Relaxed structures: Al2BPAs2

Films of Al2BPAs2 with (11-20) faces were cut to different thicknesses. Each has the bulk's composition, and bare surfaces. Indices refer to the conventional cell of the ordered crystal (P3m1). The in-plane lattice was held at the bulk's, and all atoms relaxed.

Al2BPAs2 (P3m1), relaxed in PBEsol:
{"group": "P3m1", "cell": {"a": 3.737, "c": 9.401}, "sites": [["Al", "1a", 0, 0, 0.0195], ["Al", "1c", "2/3", "1/3", 0.6574], ["As", "1b", "1/3", "2/3", 0.5533], ["As", "1c", "2/3", "1/3", 0.9153], ["B", "1b", "1/3", "2/3", 0.3333], ["P", "1a", 0, 0, 0.2712]]}

The (11-20) surface of Al2BPAs2 (P3m1), 3.7 Å film, relaxed in PBEsol:
12
Lattice="9.4012 0 0 0 6.4723 0 0 0 14.8712" pbc="T T F"
As 4.247 1.345 6.137
As 1.19 4.588 6.222
B 5.99 1.347 7.195
Al 2.97 2.963 7.435
P 6.919 2.968 7.421
Al 9.239 2.97 7.435
Al 2.97 6.199 7.436
Al 9.239 6.206 7.436
P 6.919 6.204 7.45
B 5.99 4.583 7.677
As 1.19 1.352 8.649
As 4.247 4.581 8.735

The (11-20) surface of Al2BPAs2 (P3m1), 3.7 Å film, relaxed in r2SCAN:
12
Lattice="9.3861 0 0 0 6.511 0 0 0 14.8712" pbc="T T F"
As 4.232 1.342 6.162
As 1.177 4.628 6.243
B 5.992 1.352 7.193
Al 2.962 2.968 7.436
P 6.917 2.989 7.392
Al 9.224 2.999 7.435
Al 2.962 6.224 7.435
Al 9.224 6.254 7.436
P 6.917 6.245 7.479
B 5.992 4.607 7.678
As 1.177 1.373 8.628
As 4.232 4.597 8.71

The (11-20) surface of Al2BPAs2 (P3m1), 5.6 Å film, relaxed in PBEsol:
18
Lattice="9.4012 0 0 0 6.4723 0 0 0 16.7424" pbc="T T F"
As 4.336 1.111 6.114
As 0.68 5.539 6.062
Al 3.052 5.651 6.72
Al 9.326 3.444 6.884
P 6.966 2.97 7.254
B 5.913 1.236 7.454
Al 3.641 1.787 8.371
As 1.089 1.948 8.371
As 4.065 4.196 8.371
B 6.108 4.412 8.371
Al 9.311 6.23 8.371
P 6.901 6.252 8.371
B 5.913 1.236 9.288
P 6.966 2.97 9.488
Al 9.326 3.444 9.859
Al 3.052 5.651 10.023
As 4.336 1.111 10.629
As 0.68 5.539 10.681

The (11-20) surface of Al2BPAs2 (P3m1), 5.6 Å film, relaxed in r2SCAN:
18
Lattice="9.3861 0 0 0 6.511 0 0 0 16.7424" pbc="T T F"
As 4.309 1.11 6.122
As 0.688 5.535 6.075
Al 3.063 5.669 6.692
Al 9.314 3.443 6.866
P 6.961 3.001 7.256
B 5.895 1.259 7.461
Al 3.627 1.827 8.371
As 1.071 1.964 8.371
As 4.056 4.238 8.371
B 6.102 4.455 8.371
P 6.897 6.307 8.371
Al 9.299 6.285 8.371
B 5.895 1.259 9.281
P 6.961 3.001 9.487
Al 9.314 3.443 9.876
Al 3.063 5.669 10.05
As 4.309 1.11 10.62
As 0.688 5.535 10.667

The (11-20) surface of Al2BPAs2 (P3m1), 7.5 Å film, relaxed in PBEsol:
24
Lattice="9.4012 0 0 0 6.4723 0 0 0 18.6136" pbc="T T F"
As 0.709 5.433 5.991
As 4.383 1.145 6.103
Al 3.059 5.659 6.777
P 6.807 3.087 6.922
Al 9.131 3.443 6.945
B 6.108 1.237 7.223
Al 3.36 2.032 8.149
Al 9.307 6.309 8.157
As 0.913 2.01 8.424
As 4.183 4.275 8.41
P 6.878 6.391 8.443
B 6.269 4.283 8.473
B 6.269 1.047 10.14
As 4.183 1.039 10.204
P 6.878 3.155 10.17
As 0.913 5.246 10.19
Al 9.307 3.073 10.457
Al 3.36 5.268 10.465
B 6.108 4.473 11.391
Al 9.131 0.207 11.669
P 6.807 6.323 11.692
Al 3.059 2.423 11.837
As 4.383 4.381 12.511
As 0.709 2.197 12.622

The (11-20) surface of Al2BPAs2 (P3m1), 7.5 Å film, relaxed in r2SCAN:
24
Lattice="9.3861 0 0 0 6.511 0 0 0 18.6136" pbc="T T F"
As 0.722 5.459 6.012
As 4.349 1.136 6.121
Al 3.078 5.657 6.742
P 6.802 3.119 6.884
Al 9.116 3.458 6.9
B 6.106 1.255 7.191
Al 3.336 2.051 8.16
Al 9.306 6.364 8.165
As 0.894 2.041 8.4
As 4.164 4.293 8.404
P 6.88 6.447 8.424
B 6.257 4.296 8.455
As 4.164 1.037 10.21
B 6.257 1.041 10.159
P 6.88 3.192 10.189
As 0.894 5.297 10.214
Al 9.306 3.109 10.449
Al 3.336 5.307 10.454
B 6.106 4.51 11.422
Al 9.116 0.203 11.713
P 6.802 6.375 11.73
Al 3.078 2.402 11.872
As 4.349 4.392 12.492
As 0.722 2.204 12.601

The (11-20) surface of Al2BPAs2 (P3m1), 9.4 Å film, relaxed in PBEsol:
30
Lattice="9.4012 0 0 0 6.4723 0 0 0 20.4848" pbc="T T F"
As 0.675 5.481 5.988
As 4.442 1.175 6.099
Al 3.046 5.709 6.723
Al 9.143 3.475 6.927
P 6.824 3.088 7.028
B 6.09 1.248 7.309
Al 3.44 2.031 8.186
Al 9.252 6.339 8.162
As 0.976 1.993 8.298
As 4.166 4.301 8.321
P 6.862 6.396 8.549
B 6.253 4.287 8.572
As 4.226 1.022 10.242
B 6.313 0.988 10.242
Al 9.27 3.068 10.242
P 6.821 3.247 10.242
As 0.678 5.334 10.242
Al 3.121 5.325 10.242
B 6.253 4.287 11.913
P 6.862 6.396 11.936
As 0.976 1.993 12.187
As 4.166 4.301 12.164
Al 3.44 2.031 12.299
Al 9.252 6.339 12.323
B 6.09 1.248 13.175
P 6.824 3.088 13.457
Al 9.143 3.475 13.558
Al 3.046 5.709 13.762
As 4.442 1.175 14.386
As 0.675 5.481 14.497

The (11-20) surface of Al2BPAs2 (P3m1), 9.4 Å film, relaxed in r2SCAN:
30
Lattice="9.3861 0 0 0 6.511 0 0 0 20.4848" pbc="T T F"
As 0.691 5.504 6.006
As 4.399 1.156 6.119
Al 3.068 5.692 6.689
Al 9.121 3.487 6.872
P 6.812 3.126 6.967
B 6.093 1.267 7.269
Al 3.397 2.053 8.189
Al 9.258 6.391 8.172
As 0.943 2.031 8.287
As 4.151 4.312 8.323
B 6.247 4.295 8.55
P 6.865 6.452 8.528
As 4.193 1.034 10.242
B 6.289 0.991 10.242
Al 9.275 3.116 10.242
P 6.832 3.278 10.242
As 0.704 5.375 10.242
Al 3.141 5.358 10.242
B 6.247 4.295 11.935
P 6.865 6.452 11.957
As 0.943 2.031 12.198
As 4.151 4.312 12.162
Al 3.397 2.053 12.296
Al 9.258 6.391 12.312
B 6.093 1.267 13.216
P 6.812 3.126 13.518
Al 9.121 3.487 13.612
Al 3.068 5.692 13.796
As 4.399 1.156 14.366
As 0.691 5.504 14.478
